Crystal record: Ga2AlN2Sb (P3m1)

Ga2AlN2Sb was derived from Ga2AlAs2Sb (P3m1; itself made from GaAs by substitution) by replacing As by N.

How was it computed?
Structure relaxed by PBE in the program VASP. Relaxed separately: the machine-learned potential MACE-MPA-0 and PBEsol (GPAW).

Computing times, on virtual CPUs of a shared server
Method | k-points | One run
PBE (VASP) | 12×12×4 | not given
PBEsol (GPAW) | 12×12×4 | 1.9 min on 2 CPUs
MS2 (GPAW) | 12×12×4 | 5.1 min on 6 CPUs
HSEsol (VASP) | 7×7×2 | not given
MACE-MPA-0 | n/a | under 1 s on 1 CPU
One run is the wall time to compute the 6-atom cell from scratch, at fixed geometry with those k-points, plus any analysis of its bands, orbitals and charges, which differs between methods.

An atom moved by 1.5 Å as the cell relaxed, so its bonds may not be those that it was built with. The cell's proportions changed by 52% as it relaxed. The density of states is a broadened average over interpolated bands, and can be 20% or more from the value at the Fermi level itself.

Where are the atoms?
The crystal is trigonal (P3m1). Its primitive cell in JSON:
{"lattice_angstrom": [[3.1583, 0.0, 0.0], [-1.5792, 2.7352, 0.0], [0.0, 0.0, 11.7281]], "species": ["Al", "Ga", "Ga", "N", "N", "Sb"], "fractional": [[0.0, 0.0, 0.9699], [0.6667, 0.3333, 0.7473], [0.3333, 0.6667, 0.1925], [0.0, 0.0, 0.8073], [0.3333, 0.6667, 0.019], [0.6667, 0.3333, 0.514]]}

What does the calculation predict?
Formation energy (eV/atom): PBE gives −0.464, MACE-MPA-0 gives −0.499
Volume per atom (Å³): PBE gives 16.89, MACE-MPA-0 gives 16.55, PBEsol gives 16.06
Bulk modulus (GPa): MACE-MPA-0 gives 66
Density of states at E_F (states/eV per atom): PBE gives 0.19, PBEsol gives 0.23
Highest phonon at Γ (cm⁻¹): PBE gives 678, MACE-MPA-0 gives 582

It has no band gap in PBE.

What is known of its stability?
At 0 K, PBE finds almost no stiffness against one strain.